Relaxed structures: BeHgS2

Films of BeHgS2 with (11-20) faces were cut to different thicknesses. Each has the bulk's composition, and bare surfaces. Indices refer to the conventional cell of the ordered crystal (R3m). The in-plane lattice was held at the bulk's, and all atoms relaxed.

BeHgS2 (R3m), relaxed in HSE06 (our DFT code):
{"group": "R3m", "cell": {"a": 3.759, "c": 19.216}, "sites": [["Be", "3a", 0, 0, 0.9991], ["Hg", "3a", 0, 0, 0.4932], ["S", "3a", 0, 0, 0.3649], ["S", "3a", 0, 0, 0.8928]]}

BeHgS2 (R3m), relaxed in r2SCAN+D4 (our DFT code):
{"group": "R3m", "cell": {"a": 3.73, "c": 19.312}, "sites": [["Be", "3a", 0, 0, 0.0008], ["Hg", "3a", 0, 0, 0.5079], ["S", "3a", 0, 0, 0.1062], ["S", "3a", 0, 0, 0.6351]]}

The (11-20) surface of BeHgS2 (R3m), 3.7 Å film, relaxed in HSE06 (our DFT code):
8
Lattice="6.763 -0.0107 0 -2.0797 6.1699 0 0 0 14.8631" pbc="T T F"
S 3.87 2.356 6.166
S -1.007 5.138 6.694
Hg 3.209 0.156 7.069
Be 5.504 3.123 7.079
Be 6.544 0.038 7.785
Hg 2.17 3.241 7.794
S 0.033 2.053 8.169
S 2.83 5.441 8.698

The (11-20) surface of BeHgS2 (R3m), 3.7 Å film, relaxed in PBEsol (GPAW):
8
Lattice="6.7585 0.0023 0 -2.0665 6.1307 0 0 0 14.8631" pbc="T T F"
S 3.881 2.342 6.147
S -1.001 5.119 6.654
Hg 3.206 0.148 7.1
Be 5.504 3.124 7.087
Be 6.537 0.059 7.776
Hg 2.173 3.213 7.763
S 0.032 2.054 8.209
S 2.847 5.408 8.716

The (11-20) surface of BeHgS2 (R3m), 3.7 Å film, relaxed in r2SCAN (our DFT code):
8
Lattice="6.8019 0.0078 0 -2.0748 6.1555 0 0 0 14.8631" pbc="T T F"
S 3.909 2.366 6.161
S -0.998 5.128 6.685
Hg 3.217 0.164 7.075
Be 5.546 3.132 7.079
Be 6.583 0.054 7.784
Hg 2.179 3.242 7.788
S 0.039 2.05 8.178
S 2.872 5.443 8.702

The (11-20) surface of BeHgS2 (R3m), 3.7 Å film, relaxed in r2SCAN+D4 (our DFT code):
8
Lattice="6.7879 0.0153 0 -2.0637 6.1226 0 0 0 14.8631" pbc="T T F"
S 3.907 2.355 6.152
S -0.995 5.11 6.67
Hg 3.213 0.157 7.079
Be 5.537 3.126 7.076
Be 6.569 0.065 7.788
Hg 2.181 3.219 7.784
S 0.037 2.048 8.193
S 2.875 5.417 8.711

The (11-20) surface of BeHgS2 (R3m), 5.6 Å film, relaxed in HSE06 (our DFT code):
12
Lattice="6.763 -0.0107 0 -2.0797 6.1699 0 0 0 16.7262" pbc="T T F"
S 3.842 2.451 6.173
Hg 3.067 0.188 6.613
S -1.128 5.168 6.596
Be 5.567 3.131 6.977
S 0.014 2.13 8.363
Hg 2.498 3.034 8.363
S 2.714 5.492 8.363
Be 4.728 5.955 8.363
Be 5.567 3.131 9.749
Hg 3.067 0.188 10.113
S -1.128 5.168 10.13
S 3.842 2.451 10.554

The (11-20) surface of BeHgS2 (R3m), 5.6 Å film, relaxed in PBEsol (GPAW):
12
Lattice="6.7585 0.0023 0 -2.0665 6.1307 0 0 0 16.7262" pbc="T T F"
S 3.844 2.454 6.16
S -1.136 5.147 6.585
Hg 3.057 0.193 6.655
Be 5.57 3.125 6.989
S 0.036 2.103 8.363
Hg 2.526 2.986 8.363
S 2.729 5.457 8.363
Be 4.744 5.949 8.363
Be 5.57 3.125 9.738
Hg 3.057 0.193 10.071
S -1.136 5.147 10.141
S 3.844 2.454 10.566

The (11-20) surface of BeHgS2 (R3m), 5.6 Å film, relaxed in r2SCAN (our DFT code):
12
Lattice="6.8019 0.0078 0 -2.0748 6.1555 0 0 0 16.7262" pbc="T T F"
S 3.885 2.461 6.164
Hg 3.065 0.212 6.626
S -1.117 5.157 6.59
Be 5.614 3.135 6.969
S 0.022 2.117 8.363
Hg 2.502 3.032 8.363
S 2.756 5.493 8.363
Be 4.772 5.951 8.363
Be 5.614 3.135 9.757
Hg 3.065 0.212 10.1
S -1.117 5.157 10.136
S 3.885 2.461 10.562

The (11-20) surface of BeHgS2 (R3m), 5.6 Å film, relaxed in r2SCAN+D4 (our DFT code):
12
Lattice="6.7879 0.0153 0 -2.0637 6.1226 0 0 0 16.7262" pbc="T T F"
S 3.879 2.455 6.161
Hg 3.06 0.208 6.627
S -1.114 5.134 6.59
Be 5.606 3.125 6.968
S 0.026 2.105 8.363
Hg 2.505 3.011 8.363
S 2.757 5.47 8.363
Be 4.769 5.937 8.363
Be 5.606 3.125 9.758
Hg 3.06 0.208 10.099
S -1.114 5.134 10.137
S 3.879 2.455 10.565

The (11-20) surface of BeHgS2 (R3m), 7.5 Å film, relaxed in HSE06 (our DFT code):
16
Lattice="6.763 -0.0107 0 -2.0797 6.1699 0 0 0 18.5893" pbc="T T F"
S 3.876 2.433 6.052
Hg 3.107 0.208 6.724
S -1.116 5.196 6.704
Be 5.498 3.149 7.043
Hg 2.33 3.054 7.996
S -0.034 2.154 8.365
S 2.708 5.482 8.438
Be 4.706 6.042 8.367
S 3.748 2.397 10.151
Be 5.746 2.957 10.222
S -1.074 5.239 10.224
Hg 1.29 6.139 10.593
Be 6.538 0.064 11.546
S -0.076 2.111 11.886
Hg 2.067 3.293 11.865
S 2.836 5.518 12.538

The (11-20) surface of BeHgS2 (R3m), 7.5 Å film, relaxed in PBEsol (GPAW):
16
Lattice="6.7585 0.0023 0 -2.0665 6.1307 0 0 0 18.5893" pbc="T T F"
S 3.879 2.432 6.036
S -1.121 5.176 6.693
Hg 3.097 0.218 6.774
Be 5.493 3.145 7.055
Hg 2.342 3.015 7.996
S -0.025 2.137 8.376
Be 4.726 6.026 8.379
S 2.723 5.449 8.454
S 3.757 2.383 10.135
Be 5.759 2.96 10.21
S -1.058 5.202 10.213
Hg 1.309 6.08 10.593
Be 6.526 0.08 11.535
Hg 2.063 3.284 11.816
S -0.087 2.111 11.896
S 2.846 5.498 12.554

The (11-20) surface of BeHgS2 (R3m), 7.5 Å film, relaxed in r2SCAN (our DFT code):
16
Lattice="6.8019 0.0078 0 -2.0748 6.1555 0 0 0 18.5893" pbc="T T F"
S 3.917 2.442 6.043
S -1.104 5.188 6.696
Hg 3.114 0.227 6.75
Be 5.542 3.158 7.034
Hg 2.332 3.051 7.981
S -0.028 2.146 8.361
S 2.75 5.479 8.449
Be 4.748 6.043 8.36
S 3.787 2.401 10.14
Be 5.786 2.965 10.229
S -1.065 5.224 10.228
Hg 1.295 6.129 10.608
Be 6.579 0.08 11.555
Hg 2.077 3.304 11.839
S -0.067 2.11 11.893
S 2.88 5.52 12.546

The (11-20) surface of BeHgS2 (R3m), 7.5 Å film, relaxed in r2SCAN+D4 (our DFT code):
16
Lattice="6.7879 0.0153 0 -2.0637 6.1226 0 0 0 18.5893" pbc="T T F"
S 3.913 2.434 6.042
S -1.1 5.166 6.697
Hg 3.112 0.221 6.761
Be 5.532 3.149 7.036
Hg 2.328 3.034 7.977
S -0.025 2.137 8.366
Be 4.747 6.024 8.364
S 2.753 5.455 8.459
S 3.784 2.394 10.13
Be 5.779 2.963 10.225
S -1.057 5.198 10.224
Hg 1.296 6.095 10.613
Be 6.564 0.088 11.553
Hg 2.08 3.283 11.828
S -0.068 2.105 11.892
S 2.881 5.495 12.548

The (11-20) surface of BeHgS2 (R3m), 9.3 Å film, relaxed in HSE06 (our DFT code):
20
Lattice="6.763 -0.0107 0 -2.0797 6.1699 0 0 0 20.4524" pbc="T T F"
S 3.888 2.491 6.069
Hg 3.015 0.293 6.578
S -1.124 5.198 6.72
Be 5.521 3.149 7.082
Hg 2.37 3.043 8.126
S 2.702 5.503 8.23
S -0.031 2.16 8.443
Be 4.696 6.031 8.414
S 3.744 2.382 10.226
Be 5.734 2.992 10.226
S -1.15 5.255 10.226
Hg 1.244 6.012 10.226
S -0.031 2.16 12.01
Be 4.696 6.031 12.038
S 2.702 5.503 12.222
Hg 2.37 3.043 12.326
Be 5.521 3.149 13.37
S -1.124 5.198 13.733
Hg 3.015 0.293 13.874
S 3.888 2.491 14.383

The (11-20) surface of BeHgS2 (R3m), 9.3 Å film, relaxed in PBEsol (GPAW):
20
Lattice="6.7585 0.0023 0 -2.0665 6.1307 0 0 0 20.4524" pbc="T T F"
S 3.892 2.499 6.061
Hg 3.003 0.309 6.632
S -1.132 5.178 6.712
Be 5.518 3.146 7.101
Hg 2.384 3.005 8.129
S 2.713 5.472 8.235
Be 4.709 6.017 8.421
S -0.018 2.139 8.454
S 3.758 2.368 10.226
Be -1.006 2.986 10.226
S -1.143 5.214 10.226
Hg 1.246 5.962 10.226
S -0.018 2.139 11.999
Be 4.709 6.017 12.032
S 2.713 5.472 12.218
Hg 2.384 3.005 12.323
Be 5.518 3.146 13.352
S -1.132 5.178 13.74
Hg 3.003 0.309 13.821
S 3.892 2.499 14.392

The (11-20) surface of BeHgS2 (R3m), 9.3 Å film, relaxed in r2SCAN (our DFT code):
20
Lattice="6.8019 0.0078 0 -2.0748 6.1555 0 0 0 20.4524" pbc="T T F"
S 3.932 2.509 6.061
Hg 3.01 0.332 6.595
S -1.109 5.192 6.714
Be 5.571 3.158 7.073
Hg 2.378 3.041 8.136
S 2.742 5.505 8.226
S -0.024 2.151 8.441
Be 4.739 6.03 8.411
S 3.783 2.375 10.226
Be 5.773 2.995 10.226
S -1.145 5.236 10.226
Hg 1.253 5.975 10.226
S -0.024 2.151 12.011
Be 4.739 6.03 12.041
S 2.742 5.505 12.226
Hg 2.378 3.041 12.316
Be 5.571 3.158 13.38
S -1.109 5.192 13.739
Hg 3.01 0.332 13.857
S 3.932 2.509 14.391

The (11-20) surface of BeHgS2 (R3m), 9.3 Å film, relaxed in r2SCAN+D4 (our DFT code):
20
Lattice="6.7879 0.0153 0 -2.0637 6.1226 0 0 0 20.4524" pbc="T T F"
S 3.928 2.504 6.065
Hg 3.006 0.331 6.603
S -1.104 5.169 6.719
Be 5.563 3.147 7.078
Hg 2.377 3.023 8.144
S 2.744 5.483 8.234
S -0.02 2.139 8.448
Be 4.736 6.011 8.417
S 3.781 2.366 10.226
Be 5.766 2.988 10.226
S -1.139 5.207 10.226
Hg 1.25 5.938 10.226
S -0.02 2.139 12.004
Be 4.736 6.011 12.036
S 2.744 5.483 12.218
Hg 2.377 3.023 12.308
Be 5.563 3.147 13.374
S -1.104 5.169 13.733
Hg 3.006 0.331 13.849
S 3.928 2.504 14.388
